SnHfWS6 (P3m1)

This crystal was modelled from SnHfMoS6 (P3m1; itself made from SnS2 by substitution) by replacing Mo by W.

We optimised the atoms and lattice with plane-wave r2SCAN+rVV10 in VASP, keeping the symmetry. We then ran the hybrid HSE06 (VASP) on the result.

Computing times, on virtual CPUs of a shared Intel Xeon server
Method | k-points | One run
r2SCAN+rVV10 (VASP) | 11×11×2 | 5.4 min on 12 CPUs
rMS-RPBEl (VASP) | 11×11×2 | 6 min on 1 CPU
TPSS (VASP) | 11×11×2 | 13 min on 1 CPU
M06-SX (VASP) | 6×6×1 | 5.1 min on 8 CPUs
HSE06 (VASP) | 10×10×2 | 10 min on 16 CPUs
One run is the wall time to compute the 9-atom cell from scratch, at fixed geometry with those k-points, plus any analysis of its bands, orbitals and charges, which differs between methods. HSE06 (VASP) takes its exact exchange from every second k-point along each axis.

A machine-learned potential finds that this structure, once disturbed, distorts and gains at least 51 meV per atom. The formation energy's elemental references include the S8 molecule. HSE06 tends to make a metal's bands too wide and its moments too large, so a GGA is often nearer to measurement. The density of states is a broadened average over interpolated bands, and can be 20% or more from the value at the Fermi level itself.

Property | Method and value
Formation energy (eV/atom) | r2SCAN+rVV10 gives −0.971
Volume per atom (Å³) | r2SCAN+rVV10 gives 21.04
Density of states at E_F (states/eV per atom) | r2SCAN+rVV10 gives 0.19, HSE06 gives 0.12

It has no band gap in r2SCAN+rVV10, and the states at the Fermi level are mainly W d. It has none in HSE06 either.

data_SnHfWS6
_symmetry_space_group_name_H-M 'P3m1'
_symmetry_Int_Tables_number 156
_cell_length_a 3.52
_cell_length_b 3.52
_cell_length_c 17.646
_cell_angle_alpha 90
_cell_angle_beta 90
_cell_angle_gamma 120
loop_
_atom_site_label
_atom_site_fract_x
_atom_site_fract_y
_atom_site_fract_z
S1 0.3333 0.6667 0.0795
S2 0.6667 0.3333 0.2509
S3 0.3333 0.6667 0.4225
S4 0.6667 0.3333 0.5885
S5 0.3333 0.6667 0.7469
S6 0.6667 0.3333 0.9116
W1 0 0 0.6677
Sn1 0 0 0.3367
Hf1 0 0 0.9956